Relaxed structures: Fe4Co

The amount of Ni in Fe4Co was varied, by putting it in place of one Fe atom (site 3 of 4) in cells of 30 and 10 atoms. In each cell the atoms and the lattice relaxed.

Fe4Co (P-3m1), relaxed in HSE06 (doubtful: the cells may be in different spin or electronic states, so their differences needn't come from the stated change):
{"group": "P-3m1", "cell": {"a": 2.412, "c": 19.249}, "sites": [["Co", "2d", "1/3", "2/3", 0.6518], ["Fe", "2d", "1/3", "2/3", 0.0507], ["Fe", "2d", "1/3", "2/3", 0.2458], ["Fe", "2d", "1/3", "2/3", 0.4505], ["Fe", "2d", "1/3", "2/3", 0.8519]]}

Ni substituting for Fe (site 3 of 4) in Fe4Co (P-3m1), 4.17% Ni, relaxed in r2SCAN (doubtful: the cells may be in different spin or electronic states, so their differences needn't come from the stated change):
{"group": "P31m", "cell": {"a": 4.213, "c": 19.311}, "sites": [["Co", "1a", 0, 0, 0.6502], ["Co", "2b", "1/3", "2/3", 0.6501], ["Co", "3c", 0, 0.334, 0.3513], ["Fe", "1a", 0, 0, 0.0503], ["Fe", "1a", 0, 0, 0.4513], ["Fe", "1a", 0, 0, 0.8504], ["Fe", "2b", "1/3", "2/3", 0.0496], ["Fe", "2b", "1/3", "2/3", 0.248], ["Fe", "2b", "1/3", "2/3", 0.4517], ["Fe", "2b", "1/3", "2/3", 0.8499], ["Fe", "3c", 0, 0.3333, 0.7518], ["Fe", "3c", 0, 0.3336, 0.5487], ["Fe", "3c", 0, 0.3337, 0.9497], ["Fe", "3c", 0, 0.3346, 0.1484], ["Ni", "1a", 0, 0, 0.2491]]}

Ni substituting for Fe (site 3 of 4) in Fe4Co (P-3m1), 4.17% Ni, relaxed in PBEsol (doubtful: the cells may be in different spin or electronic states, so their differences needn't come from the stated change):
{"group": "P31m", "cell": {"a": 4.206, "c": 19.28}, "sites": [["Co", "1a", 0, 0, 0.3498], ["Co", "2b", "1/3", "2/3", 0.3498], ["Co", "3c", 0, 0.666, 0.6487], ["Fe", "1a", 0, 0, 0.1497], ["Fe", "1a", 0, 0, 0.5487], ["Fe", "1a", 0, 0, 0.9498], ["Fe", "2b", "1/3", "2/3", 0.1502], ["Fe", "2b", "1/3", "2/3", 0.5482], ["Fe", "2b", "1/3", "2/3", 0.7518], ["Fe", "2b", "1/3", "2/3", 0.9504], ["Fe", "3c", 0, 0.6652, 0.8516], ["Fe", "3c", 0, 0.6663, 0.0503], ["Fe", "3c", 0, 0.6664, 0.4511], ["Fe", "3c", 0, 0.6667, 0.2483], ["Ni", "1a", 0, 0, 0.7509]]}

Ni substituting for Fe (site 3 of 4) in Fe4Co (P-3m1), 12.5% Ni, spin-polarized, relaxed in r2SCAN (doubtful: the cells may be in different spin or electronic states, so their differences needn't come from the stated change):
10
Lattice="2.5103 0 0 -1.2551 2.1739 0 0 0 21.4348" pbc="T T T"
Fe 0 1.449 1.18
Fe 1.255 0.725 3.359
Ni 0 1.449 5.406
Co 1.255 0.725 7.417
Fe 0 1.449 9.545
Fe 1.255 0.725 11.725
Co 0 1.449 13.875
Fe 1.255 0.725 16.028
Fe 0 1.449 18.22
Fe 1.255 0.725 20.419

Ni substituting for Fe (site 3 of 4) in Fe4Co (P-3m1), 12.5% Ni, spin-polarized, relaxed in PBEsol (doubtful):
10
Lattice="2.4357 0 0 -1.2179 2.1094 0 0 0 19.4728" pbc="T T T"
Fe 0 1.406 0.924
Fe 1.218 0.703 2.83
Ni 0 1.406 4.842
Co 1.218 0.703 6.869
Fe 0 1.406 8.821
Fe 1.218 0.703 10.718
Co 0 1.406 12.691
Fe 1.218 0.703 14.654
Fe 0 1.406 16.543
Fe 1.218 0.703 18.472

Ni substituting for Fe (site 3 of 4) in Fe4Co (P-3m1), 12.5% Ni, spin-polarized, relaxed in HSE06 (doubtful: the cells may be in different spin or electronic states, so their differences needn't come from the stated change):
10
Lattice="2.5481 0 0 -1.274 2.2067 0 0 0 21.9886" pbc="T T T"
Fe 0 1.471 1.219
Fe 1.274 0.736 3.424
Ni 0 1.471 5.477
Co 1.274 0.736 7.585
Fe 0 1.471 9.792
Fe 1.274 0.736 12.015
Co 0 1.471 14.254
Fe 1.274 0.736 16.49
Fe 0 1.471 18.727
Fe 1.274 0.736 20.961
